Crystal record: Ca2ZrSnO6 (P4/mmm)

Ca2ZrSnO6 was modelled from Ba2ZrTiO6 (P4/mmm; itself made from BaTiO3 by substitution) by replacing Ba by Pb, then replacing Ti by Sn, then replacing Pb by Ca.

Method
GPAW relaxed the cell in PBE, with GPAW's PBE PAW data sets, plane waves to 800 eV, Gaussian smearing of 0.02 eV. That geometry also served for G0W0@PBE (VASP) and SCAN (VASP). A copy was also relaxed with the machine-learned potential MACE-MPA-0.

Computing times, on virtual CPUs of a shared server
Method | k-points | One run
PBE (GPAW) | 6×6×3 | 10 min on 2 CPUs
SCAN (VASP) | 6×6×3 | not given
HSE06@PBE (GPAW) | 3×3×2 | 2.8 min on 2 CPUs
G0W0@PBE (VASP) | 3×3×1 | not given
MACE-MPA-0 | n/a | under 1 s on 1 CPU
One run is the wall time to compute the 10-atom cell from scratch, at fixed geometry with those k-points, plus any analysis of its bands, orbitals and charges, which differs between methods.

A machine-learned potential finds that this structure, once disturbed, distorts and gains at least 148 meV per atom. The G0W0@PBE k-mesh misses a band edge, which was reached by a step of 0.29 eV along the PBE bands.

Properties
Property | Method and value
Band gap (eV) | PBE gives 2.65, G0W0@PBE gives 4.16, SCAN gives 3.21
Formation energy (eV/atom) | PBE gives −2.613, MACE-MPA-0 gives −2.724
Volume per atom (Å³) | PBE gives 13.71, MACE-MPA-0 gives 13.94
Harmonic-mean electron mass (m_e) | PBE gives 0.324, SCAN gives 0.330
Highest TO phonon at Γ (cm⁻¹) | PBE gives 789, MACE-MPA-0 gives 789

In PBE the gap is indirect; the valence edge is mainly O p; the conduction edge is mainly Sn s and O s.

Stability
At 0 K, PBE finds it unstable, with imaginary vibration at the zone centre (down to 147i cm⁻¹).

Structure
The crystal is tetragonal, P4/mmm (No. 123), with a = 4.104 Å, c = 8.140 Å. Its sites are O 2f (0, 1/2, 0), 2g (0, 0, 0.247), 2e (0, 1/2, 1/2); Sn 1a (0, 0, 0); Zr 1b (0, 0, 1/2); Ca 2h (1/2, 1/2, 0.245). Zr has 6 O at 2.05 to 2.06 Å; Sn has 6 O at 2.01 to 2.05 Å.